Trigonal C7Ge4Si from first principles

This crystal was derived from Sn7Ge4Si (P3m1; itself made from Sn by substitution) by replacing Sn by C.

We optimised the atoms and lattice with plane-wave r2SCAN in our DFT code, keeping the symmetry. For comparison we relaxed it with PBEsol (our DFT code) and the hybrid HSEsol+SOC (our DFT code).

Computing times, on virtual CPUs of a shared AMD EPYC server
Method | k-points | One run
r2SCAN (our DFT code) | 11×11×2 | 53 s on 1 CPU
PBEsol (our DFT code) | 11×11×2 | 30 s on 1 CPU
OFR2 (VASP) | 11×11×2 | not given
r2SCAN+SOC (our DFT code) | 11×11×2 | 1.7 min on 1 CPU
HSE06 (our DFT code) | 10×10×2 | 53 s on 4 CPUs
HSEsol+SOC (our DFT code) | 10×10×2 | 2.2 min on 12 CPUs
One run is the wall time to compute the 12-atom cell from scratch, at fixed geometry with those k-points, plus any analysis of its bands, orbitals and charges, which differs between methods.

An atom moved by 1.5 Å as the cell relaxed, so its bonds may not be those that it was built with. The formation energy's elemental references include diamond-cubic C. HSEsol+SOC tends to make a metal's bands too wide and its moments too large, so a GGA is often nearer to measurement. HSEsol is HSE06's screened hybrid on PBEsol in place of PBE. The density of states is a broadened average over interpolated bands, and can be 20% or more from the value at the Fermi level itself.

The crystal is trigonal (P3m1). Its primitive cell in POSCAR format:
C7Ge4Si
1.0
1.4848 2.5717 0
-2.9695 0 0
0 0 17.7481
Si Ge C
1 4 7
Direct
0.6667 0.3333 0.518
0.3333 0.6667 0.3389
0 0 0.6661
0.3333 0.6667 0.8184
0.6667 0.3333 0.9703
0.6667 0.3333 0.0815
0 0 0.1103
0 0 0.1955
0.3333 0.6667 0.224
0.6667 0.3333 0.6229
0 0 0.776
0.3333 0.6667 0.928

At 0 K, r2SCAN finds no imaginary vibration at the zone centre, though PBEsol finds it unstable against strain. In r2SCAN it is unstable against its elements.

Method | Formation energy (eV/atom) | Volume per atom (Å³) | Density of states within 0.4 eV of E_F (states/eV per atom) | Highest phonon at Γ (cm⁻¹)
r2SCAN | 0.804 | 11.29 | 0.10 | 1175
PBEsol | 0.794 | 11.02 | 0.11 | 1154
HSEsol+SOC | n/a | 10.91 | 0.09 | n/a

It has no band gap in r2SCAN. It has none in HSE06 or HSEsol+SOC either.